Relaxed structures: Hf2CSn

In Hf2CSn, one Sn atom in 8 was replaced by Ga, In or Sb. All runs used one cell of 32 atoms, in which the atoms and the lattice relaxed.

Ga substituting for Sn in Hf2CSn (P63/mmc), 1 in 8, relaxed in r2SCAN (VASP):
{"group": "P-6m2", "cell": {"a": 6.646, "c": 14.325}, "sites": [["C", "2h", "1/3", "2/3", 0.2519], ["C", "6n", 0.3334, 0.1667, 0.2508], ["Ga", "1b", 0, 0, 0.5], ["Hf", "2g", 0, 0, 0.1653], ["Hf", "2i", "2/3", "1/3", 0.3354], ["Hf", "6n", 0.0007, 0.5004, 0.1659], ["Hf", "6n", 0.165, 0.33, 0.3365], ["Sn", "1e", "2/3", "1/3", 0], ["Sn", "3j", 0.1666, 0.3332, 0], ["Sn", "3k", 0.5, 0.0001, 0.5]]}

Ga substituting for Sn in Hf2CSn (P63/mmc), 1 in 8, relaxed in PBEsol (VASP):
{"group": "P-6m2", "cell": {"a": 6.592, "c": 14.286}, "sites": [["C", "2h", "1/3", "2/3", 0.2519], ["C", "6n", 0.3334, 0.1667, 0.2508], ["Ga", "1b", 0, 0, 0.5], ["Hf", "2g", 0, 0, 0.1652], ["Hf", "2i", "2/3", "1/3", 0.3355], ["Hf", "6n", 0.0007, 0.5003, 0.1657], ["Hf", "6n", 0.1651, 0.3302, 0.3366], ["Sn", "1e", "2/3", "1/3", 0], ["Sn", "3j", 0.1666, 0.3332, 0], ["Sn", "3k", 0.5, 0, 0.5]]}

In substituting for Sn in Hf2CSn (P63/mmc), 1 in 8, relaxed in r2SCAN (VASP):
{"group": "P-6m2", "cell": {"a": 6.658, "c": 14.407}, "sites": [["C", "2h", "1/3", "2/3", 0.2494], ["C", "6n", 0.334, 0.167, 0.2492], ["Hf", "2g", 0, 0, 0.1644], ["Hf", "2i", "2/3", "1/3", 0.3342], ["Hf", "6n", 0.1662, 0.3324, 0.3333], ["Hf", "6n", 0.5, 0.0001, 0.1645], ["In", "1b", 0, 0, 0.5], ["Sn", "1e", "2/3", "1/3", 0], ["Sn", "3j", 0.1663, 0.3326, 0], ["Sn", "3k", 0.002, 0.501, 0.5]]}

In substituting for Sn in Hf2CSn (P63/mmc), 1 in 8, relaxed in PBEsol (VASP):
{"group": "P-6m2", "cell": {"a": 6.605, "c": 14.36}, "sites": [["C", "2h", "1/3", "2/3", 0.2495], ["C", "6n", 0.334, 0.167, 0.2493], ["Hf", "2g", 0, 0, 0.1644], ["Hf", "2i", "2/3", "1/3", 0.3344], ["Hf", "6n", 0.1663, 0.3325, 0.3335], ["Hf", "6n", 0.5, 0.0001, 0.1645], ["In", "1b", 0, 0, 0.5], ["Sn", "1e", "2/3", "1/3", 0], ["Sn", "3j", 0.1663, 0.3327, 0], ["Sn", "3k", 0.0018, 0.5009, 0.5]]}

Sb substituting for Sn in Hf2CSn (P63/mmc), 1 in 8, relaxed in r2SCAN (VASP):
{"group": "P-6m2", "cell": {"a": 6.675, "c": 14.316}, "sites": [["C", "2h", "1/3", "2/3", 0.2507], ["C", "6n", 0.3329, 0.1664, 0.2504], ["Hf", "2g", 0, 0, 0.1657], ["Hf", "2i", "2/3", "1/3", 0.335], ["Hf", "6n", 0.1669, 0.3339, 0.3354], ["Hf", "6n", 0.5, 0, 0.1657], ["Sb", "1b", 0, 0, 0.5], ["Sn", "1e", "2/3", "1/3", 0], ["Sn", "3j", 0.1667, 0.3334, 0], ["Sn", "3k", 0.501, 0.0019, 0.5]]}

Sb substituting for Sn in Hf2CSn (P63/mmc), 1 in 8, relaxed in PBEsol (VASP):
{"group": "P-6m2", "cell": {"a": 6.617, "c": 14.277}, "sites": [["C", "2h", "1/3", "2/3", 0.2507], ["C", "6n", 0.3329, 0.1665, 0.2505], ["Hf", "2g", 0, 0, 0.1655], ["Hf", "2i", "2/3", "1/3", 0.3353], ["Hf", "6n", 0, 0.5, 0.1655], ["Hf", "6n", 0.1668, 0.3337, 0.3357], ["Sb", "1b", 0, 0, 0.5], ["Sn", "1e", "2/3", "1/3", 0], ["Sn", "3j", 0.1667, 0.3334, 0], ["Sn", "3k", 0.501, 0.002, 0.5]]}
